Relaxed structures: La2Ti2O7

Films of La2Ti2O7 with (110) faces were cut to different thicknesses. Each has the bulk's composition, and bare surfaces. Indices refer to the conventional cell of the ordered crystal (C2/m). The in-plane lattice was held at the bulk's, and all atoms relaxed.

The (110) surface of La2Ti2O7 (C2/m), 5.8 Å film, relaxed in r2SCAN:
11
Lattice="5.1586 -0.0018 0 -0.725 6.0426 0 0 0 17.6086" pbc="T T F"
O 2.85 4.805 6.523
O 1.055 2.266 6.607
La 4.484 0.816 7.082
Ti 2.033 3.523 7.469
O 3.295 2.438 8.31
O 1.132 4.412 8.804
O 4.853 0.341 9.299
Ti 0.231 5.3 10.139
La 3.664 1.963 10.526
O 1.934 0.514 11.001
O 4.572 4.017 11.086

The (110) surface of La2Ti2O7 (C2/m), 5.8 Å film, relaxed in PBEsol:
11
Lattice="5.1424 0 0 -0.7207 6.0043 0 0 0 17.6086" pbc="T T F"
O 2.846 4.795 6.535
O 1.015 2.285 6.593
La 4.495 0.807 7.106
Ti 2.02 3.506 7.462
O 3.265 2.393 8.291
O 1.13 4.384 8.804
O 4.858 0.371 9.318
Ti 0.239 5.263 10.147
La 3.628 1.957 10.502
O 1.965 0.479 11.016
O 4.556 3.973 11.074

The (110) surface of La2Ti2O7 (C2/m), 5.8 Å film, relaxed in r2SCAN+rVV10:
11
Lattice="5.1321 0.0134 0 -0.7036 5.9911 0 0 0 17.6086" pbc="T T F"
O 2.848 4.762 6.502
O 1.12 2.183 6.634
La 4.446 0.823 7.07
Ti 2.048 3.494 7.477
O 3.34 2.473 8.331
O 1.139 4.379 8.804
O 4.774 0.307 9.277
Ti 0.23 5.264 10.132
La 3.668 1.957 10.539
O 1.862 0.584 10.974
O 4.562 4.009 11.106

The (110) surface of La2Ti2O7 (C2/m), 5.8 Å film, relaxed in HSE06:
11
Lattice="5.1649 -0.0105 0 -0.7361 6.045 0 0 0 17.6086" pbc="T T F"
O 1.006 2.33 6.591
O 2.841 4.821 6.55
La 4.514 0.815 7.108
Ti 2.016 3.533 7.462
O 3.246 2.393 8.286
O 1.126 4.411 8.804
O 4.906 0.373 9.322
Ti 0.236 5.289 10.147
La 3.639 1.951 10.501
O 1.982 0.446 11.017
O 4.575 3.99 11.058

The (110) surface of La2Ti2O7 (C2/m), 11.6 Å film, relaxed in r2SCAN:
22
Lattice="5.1586 -0.0018 0 -0.725 6.0426 0 0 0 23.3902" pbc="T T F"
O 0.778 2.102 6.537
O 2.329 4.7 6.87
La 4.302 0.582 7.145
Ti 1.688 3.2 7.611
O 3.077 2.168 8.267
O 0.641 3.718 9.088
O 0.044 0.376 9.251
Ti 0.349 5.208 10.159
La 3.942 2.125 10.528
O 1.792 6.022 10.89
O 4.531 4.363 11.41
O 2.169 2.829 11.98
O 4.908 1.17 12.5
La 2.758 5.067 12.862
Ti 1.192 1.985 13.232
O 2.223 0.775 14.14
O 0.9 3.475 14.303
O 3.623 5.023 15.123
Ti -0.147 3.993 15.78
La 3.123 0.567 16.246
O 4.371 2.491 16.521
O 0.763 5.091 16.853

The (110) surface of La2Ti2O7 (C2/m), 11.6 Å film, relaxed in PBEsol:
22
Lattice="5.1424 0 0 -0.7207 6.0043 0 0 0 23.3902" pbc="T T F"
O 0.766 2.079 6.57
O 2.34 4.664 6.894
La 4.287 0.576 7.182
Ti 1.682 3.175 7.637
O 3.065 2.143 8.298
O 0.632 3.702 9.103
O 0.029 0.38 9.274
Ti 0.344 5.18 10.18
La 3.929 2.113 10.538
O 1.787 5.997 10.911
O 4.513 4.324 11.422
O 2.169 2.824 11.968
O 4.895 1.152 12.48
La 2.753 5.036 12.852
Ti 1.195 1.968 13.21
O 2.231 0.764 14.116
O 0.907 3.446 14.287
O 3.616 5.006 15.092
Ti -0.143 3.973 15.753
La 3.115 0.568 16.208
O 4.342 2.484 16.496
O 0.773 5.07 16.82

The (110) surface of La2Ti2O7 (C2/m), 11.6 Å film, relaxed in r2SCAN+rVV10:
22
Lattice="5.1321 0.0134 0 -0.7036 5.9911 0 0 0 23.3902" pbc="T T F"
O 0.755 2.059 6.526
O 2.261 4.661 6.881
La 4.287 0.536 7.151
Ti 1.657 3.144 7.613
O 3.064 2.133 8.253
O 0.621 3.635 9.106
O 0.052 0.352 9.259
Ti 0.377 5.142 10.173
La 3.926 2.115 10.514
O 1.822 5.968 10.881
O 4.54 4.333 11.441
O 2.146 2.82 11.95
O 4.865 1.185 12.51
La 2.761 5.038 12.876
Ti 1.178 1.997 13.217
O 2.207 0.796 14.131
O 0.934 3.504 14.284
O 3.623 5.019 15.137
Ti -0.102 3.995 15.777
La 3.104 0.626 16.239
O 4.426 2.491 16.51
O 0.799 5.08 16.864

The (110) surface of La2Ti2O7 (C2/m), 17.3 Å film, relaxed in r2SCAN:
33
Lattice="5.1586 -0.0018 0 -0.725 6.0426 0 0 0 29.1719" pbc="T T F"
O 1.044 2.339 6.427
O 2.703 4.89 6.678
La 4.608 0.797 7.047
Ti 1.997 3.442 7.461
O 3.307 2.335 8.169
O 0.997 4.01 8.933
O 0.128 0.48 9.224
Ti 0.397 5.268 10.117
La 3.783 2.064 10.506
O 2.51 0.022 10.972
O 4.533 4.243 11.212
O 2.214 2.843 12.243
O 5.002 0.997 12.27
La 2.97 5.056 12.838
Ti 1.167 1.759 13.249
O 2.199 0.513 14.064
O 0.41 2.782 14.586
O 3.779 5.048 15.107
Ti -0.348 3.804 15.922
La 3.007 0.506 16.334
O 3.764 2.718 16.929
O 0.975 4.565 16.902
O 1.444 1.318 17.96
O 3.467 5.539 18.2
La 2.195 3.497 18.665
Ti 0.422 0.296 19.055
O 0.691 5.084 19.948
O -0.178 1.553 20.239
O 2.67 3.227 21.003
Ti 3.981 2.119 21.711
La 1.37 4.765 22.125
O 3.275 0.672 22.494
O -0.225 3.225 22.744

The (110) surface of La2Ti2O7 (C2/m), 17.3 Å film, relaxed in PBEsol:
33
Lattice="5.1424 0 0 -0.7207 6.0043 0 0 0 29.1719" pbc="T T F"
O 1.035 2.358 6.485
O 2.739 4.889 6.71
La 4.595 0.834 7.105
Ti 2.002 3.464 7.502
O 3.292 2.347 8.225
O 1.005 4.072 8.952
O 0.106 0.525 9.272
Ti 0.379 5.277 10.162
La 3.756 2.066 10.544
O 2.488 0.062 11.03
O 4.507 4.221 11.23
O 4.985 0.989 12.273
O 2.207 2.85 12.261
La 2.961 5.039 12.848
Ti 1.169 1.75 13.253
O 2.2 0.512 14.076
O 0.409 2.764 14.586
O 3.761 5.017 15.095
Ti -0.35 3.779 15.918
La 3 0.489 16.324
O 3.753 2.679 16.911
O 0.976 4.54 16.898
O 1.454 1.307 17.942
O 3.473 5.467 18.142
La 2.205 3.463 18.628
Ti 0.439 0.252 19.01
O 0.713 5.004 19.899
O 4.956 1.456 20.22
O 2.668 3.182 20.947
Ti 3.959 2.065 21.67
La 1.366 4.694 22.067
O 3.222 0.639 22.462
O -0.217 3.171 22.687

The (110) surface of La2Ti2O7 (C2/m), 17.3 Å film, relaxed in r2SCAN+rVV10:
33
Lattice="5.1321 0.0134 0 -0.7036 5.9911 0 0 0 29.1719" pbc="T T F"
O 0.808 2.025 6.484
O 2.36 4.6 6.794
La 4.387 0.466 7.113
Ti 1.742 3.102 7.55
O 3.121 2.049 8.198
O 0.758 3.595 9.069
O 0.026 0.225 9.262
Ti 0.345 5.01 10.183
La 3.756 1.929 10.512
O 1.768 5.835 10.94
O 4.498 4.077 11.367
O 2.135 2.689 12.2
O 4.899 0.877 12.31
La 2.87 4.89 12.885
Ti 1.09 1.663 13.255
O 2.149 0.458 14.081
O 0.416 2.76 14.586
O 3.814 5.076 15.091
Ti -0.259 3.857 15.917
La 3.094 0.644 16.287
O 1.064 4.656 16.862
O 3.828 2.845 16.972
O 1.465 1.456 17.805
O 3.491 5.69 18.231
La 2.208 3.604 18.66
Ti 0.487 0.51 18.989
O 0.805 5.295 19.91
O 0.073 1.925 20.103
O 2.843 3.485 20.974
Ti 4.221 2.432 21.621
La 1.576 5.067 22.059
O 3.603 0.933 22.378
O 0.024 3.496 22.688

The (110) surface of La2Ti2O7 (C2/m), 17.3 Å film, relaxed in HSE06:
33
Lattice="5.1649 -0.0105 0 -0.7361 6.045 0 0 0 29.1719" pbc="T T F"
O 1.044 2.359 6.472
O 2.751 4.887 6.69
La 4.594 0.832 7.086
Ti 2.006 3.471 7.474
O 3.284 2.35 8.212
O 1.004 4.102 8.911
O 0.113 0.515 9.251
Ti 0.372 5.301 10.119
La 3.77 2.065 10.54
O 2.485 0.039 10.995
O 4.51 4.255 11.187
O 5.01 1.003 12.292
O 2.21 2.854 12.272
La 2.96 5.072 12.833
Ti 1.172 1.763 13.265
O 2.206 0.527 14.076
O 0.405 2.782 14.586
O 3.769 5.025 15.096
Ti -0.361 3.8 15.907
La 3.015 0.48 16.339
O 3.766 2.698 16.899
O 0.966 4.549 16.88
O 1.466 1.297 17.985
O 3.49 5.513 18.177
La 2.206 3.487 18.632
Ti 0.439 0.262 19.053
O 0.698 5.048 19.921
O 4.971 1.45 20.261
O 2.691 3.203 20.959
Ti 3.97 2.081 21.698
La 1.382 4.721 22.086
O 3.225 0.666 22.482
O -0.233 3.204 22.7
